Relaxed structures: Sc4BSb2

In Sc4BSb2, every Sb atom was replaced by P or As. Each began in the structure of Sc4BSb2, and the atoms and the lattice relaxed within its symmetry.

Sc4BSb2 (I4/mmm), relaxed in PBEsol (GPAW):
{"group": "I4/mmm", "cell": {"a": 4.495, "c": 14.654}, "sites": [["B", "2a", 0, 0, 0], ["Sb", "4e", 0, 0, 0.3581], ["Sc", "4c", 0, 0.5, 0], ["Sc", "4e", 0, 0, 0.1588]]}

Sc4BSb2 (I4/mmm), relaxed in WC (Quantum ESPRESSO):
{"group": "I4/mmm", "cell": {"a": 4.5, "c": 14.677}, "sites": [["B", "2a", 0, 0, 0], ["Sb", "4e", 0, 0, 0.3579], ["Sc", "4c", 0, 0.5, 0], ["Sc", "4e", 0, 0, 0.1585]]}

Sc4BSb2 (I4/mmm), relaxed in revTPSS (VASP):
{"group": "I4/mmm", "cell": {"a": 4.524, "c": 14.759}, "sites": [["B", "2a", 0, 0, 0], ["Sb", "4e", 0, 0, 0.3583], ["Sc", "4c", 0, 0.5, 0], ["Sc", "4e", 0, 0, 0.1588]]}

Sc4BSb2 (I4/mmm), relaxed in SCAN+rVV10 (VASP):
{"group": "I4/mmm", "cell": {"a": 4.535, "c": 14.766}, "sites": [["B", "2a", 0, 0, 0], ["Sb", "4e", 0, 0, 0.3573], ["Sc", "4c", 0, 0.5, 0], ["Sc", "4e", 0, 0, 0.1581]]}

Sc4BSb2 (I4/mmm), relaxed in optB88-vdW (SIESTA):
{"group": "I4/mmm", "cell": {"a": 4.554, "c": 14.868}, "sites": [["B", "2a", 0, 0, 0], ["Sb", "4e", 0, 0, 0.3568], ["Sc", "4c", 0, 0.5, 0], ["Sc", "4e", 0, 0, 0.1574]]}

Sc4BP2 (I4/mmm), unstable to distortion according to a learned potential, relaxed in PBEsol (GPAW):
{"group": "I4/mmm", "cell": {"a": 4.328, "c": 13.535}, "sites": [["B", "2a", 0, 0, 0], ["P", "4e", 0, 0, 0.3635], ["Sc", "4c", 0, 0.5, 0], ["Sc", "4e", 0, 0, 0.171]]}

Sc4BP2 (I4/mmm), unstable to distortion according to a learned potential, relaxed in SCAN+rVV10 (VASP):
{"group": "I4/mmm", "cell": {"a": 4.364, "c": 13.627}, "sites": [["B", "2a", 0, 0, 0], ["P", "4e", 0, 0, 0.3624], ["Sc", "4c", 0, 0.5, 0], ["Sc", "4e", 0, 0, 0.1704]]}

Sc4BAs2 (I4/mmm), relaxed in PBEsol (GPAW):
{"group": "I4/mmm", "cell": {"a": 4.383, "c": 13.874}, "sites": [["As", "4e", 0, 0, 0.3617], ["B", "2a", 0, 0, 0], ["Sc", "4c", 0, 0.5, 0], ["Sc", "4e", 0, 0, 0.1672]]}

Sc4BAs2 (I4/mmm), relaxed in WC (Quantum ESPRESSO):
{"group": "I4/mmm", "cell": {"a": 4.386, "c": 13.887}, "sites": [["As", "4e", 0, 0, 0.3615], ["B", "2a", 0, 0, 0], ["Sc", "4c", 0, 0.5, 0], ["Sc", "4e", 0, 0, 0.1671]]}

Sc4BAs2 (I4/mmm), relaxed in revTPSS (VASP):
{"group": "I4/mmm", "cell": {"a": 4.413, "c": 13.972}, "sites": [["As", "4e", 0, 0, 0.3619], ["B", "2a", 0, 0, 0], ["Sc", "4c", 0, 0.5, 0], ["Sc", "4e", 0, 0, 0.1673]]}

Sc4BAs2 (I4/mmm), relaxed in SCAN+rVV10 (VASP):
{"group": "I4/mmm", "cell": {"a": 4.42, "c": 13.964}, "sites": [["As", "4e", 0, 0, 0.3607], ["B", "2a", 0, 0, 0], ["Sc", "4c", 0, 0.5, 0], ["Sc", "4e", 0, 0, 0.1667]]}

Sc4BAs2 (I4/mmm), relaxed in optB88-vdW (SIESTA):
{"group": "I4/mmm", "cell": {"a": 4.435, "c": 14.049}, "sites": [["As", "4e", 0, 0, 0.3603], ["B", "2a", 0, 0, 0], ["Sc", "4c", 0, 0.5, 0], ["Sc", "4e", 0, 0, 0.1663]]}

Sc4BAs2 (I4/mmm), held on the lattice of Sc4BSb2, relaxed in r2SCAN (VASP):
{"group": "I4/mmm", "cell": {"a": 4.558, "c": 14.838}, "sites": [["As", "4e", 0, 0, 0.3604], ["B", "2a", 0, 0, 0], ["Sc", "4c", 0, 0.5, 0], ["Sc", "4e", 0, 0, 0.1619]]}

Sc4BAs2 (I4/mmm), held on the lattice of Sc4BSb2, relaxed in PBEsol (GPAW):
{"group": "I4/mmm", "cell": {"a": 4.495, "c": 14.654}, "sites": [["As", "4e", 0, 0, 0.3614], ["B", "2a", 0, 0, 0], ["Sc", "4c", 0, 0.5, 0], ["Sc", "4e", 0, 0, 0.1629]]}

Sc4BAs2 (I4/mmm), held on the lattice of Sc4BSb2, relaxed in SCAN+rVV10 (VASP):
{"group": "I4/mmm", "cell": {"a": 4.535, "c": 14.766}, "sites": [["As", "4e", 0, 0, 0.3603], ["B", "2a", 0, 0, 0], ["Sc", "4c", 0, 0.5, 0], ["Sc", "4e", 0, 0, 0.1624]]}
